Relaxed structures: Pb2ZrTiO6

Biaxial strain was applied to Pb2ZrTiO6 in the (001) plane. Positive strain is tensile. The atoms and the rest of the lattice relaxed, so that the only stress is the imposed one.

Pb2ZrTiO6 (P4mm), -1.5% biaxial strain in the (001) plane, relaxed in PBEsol (ABINIT):
{"group": "P4mm", "cell": {"a": 5.545, "c": 4.382}, "sites": [["O", "1a", 0, 0, 0.1365], ["O", "1b", 0.5, 0.5, 0.0931], ["O", "4d", 0.2416, 0.2416, 0.636], ["Pb", "2c", 0, 0.5, 0.9932], ["Ti", "1a", 0, 0, 0.536], ["Zr", "1b", 0.5, 0.5, 0.5431]]}

Pb2ZrTiO6 (P4mm), -4.5% biaxial strain in the (001) plane, other dimensions held, relaxed in PBEsol (ABINIT):
{"group": "P4mm", "cell": {"a": 5.376, "c": 4.264}, "sites": [["O", "1a", 0, 0, 0.1187], ["O", "1b", 0.5, 0.5, 0.0772], ["O", "4d", 0.2412, 0.2412, 0.6367], ["Pb", "2c", 0, 0.5, 0.0128], ["Ti", "1a", 0, 0, 0.533], ["Zr", "1b", 0.5, 0.5, 0.5377]]}
